CdMnSe2 (I-42d)

CdMnSe2 was derived from CdMnTe2 (P-3m1; itself made from MnTe by substitution) by relaxing it anew from a structure of space group I-42d, then replacing Te by Se.

We optimised the atoms and lattice with plane-wave PBE in Quantum ESPRESSO, keeping the symmetry. We then ran r2SCAN (VASP) and RPBE (GPAW) on the result. For comparison we relaxed it with the machine-learned potential SevenNet-0.

Computing times, on virtual CPUs of a shared server
Method | k-points | One run
PBE (Quantum ESPRESSO) | 5×5×5 | 2.6 min on 6 CPUs
RPBE (GPAW) | 5×5×5 | not given
r2SCAN (VASP) | 5×5×5 | not given
SevenNet-0 | n/a | under 1 s on 1 CPU
One run is the wall time to compute the 8-atom cell from scratch, at fixed geometry with those k-points, plus any analysis of its bands, orbitals and charges, which differs between methods.

The formation energy's elemental references include antiferromagnetic fcc Mn. Bulk CdMnSe2 was computed with one antiparallel order, which can lower its symmetry. At its relaxed geometry under PBE, the parallel order ends about 135 meV per magnetic atom higher, and no other order was tried.

Property | Method and value
Band gap (eV) | PBE gives 1.19, r2SCAN gives 1.78, RPBE gives 1.35
Formation energy (eV/atom) | PBE gives −0.549, SevenNet-0 gives −0.526
Volume per atom (Å³) | PBE gives 27.09, SevenNet-0 gives 27.82
Bulk modulus (GPa) | SevenNet-0 gives 53

In PBE the gap is nearly direct; the valence edge is mainly Se p and Mn d; the conduction edge is mainly Cd s, Mn s and Se s.

At 0 K, SevenNet-0 finds no imaginary vibration in a supercell of 64 atoms.

data_CdMnSe2
_symmetry_space_group_name_H-M 'I-42d'
_symmetry_Int_Tables_number 122
_cell_length_a 6.026
_cell_length_b 6.026
_cell_length_c 11.936
_cell_angle_alpha 90
_cell_angle_beta 90
_cell_angle_gamma 90
loop_
_atom_site_label
_atom_site_fract_x
_atom_site_fract_y
_atom_site_fract_z
Mn1 0 0 0
Cd1 0 0 0.5
Se1 0.25 0.2738 0.375

Mn has 4 Se at 2.52 Å; Cd has 4 Se at 2.69 Å.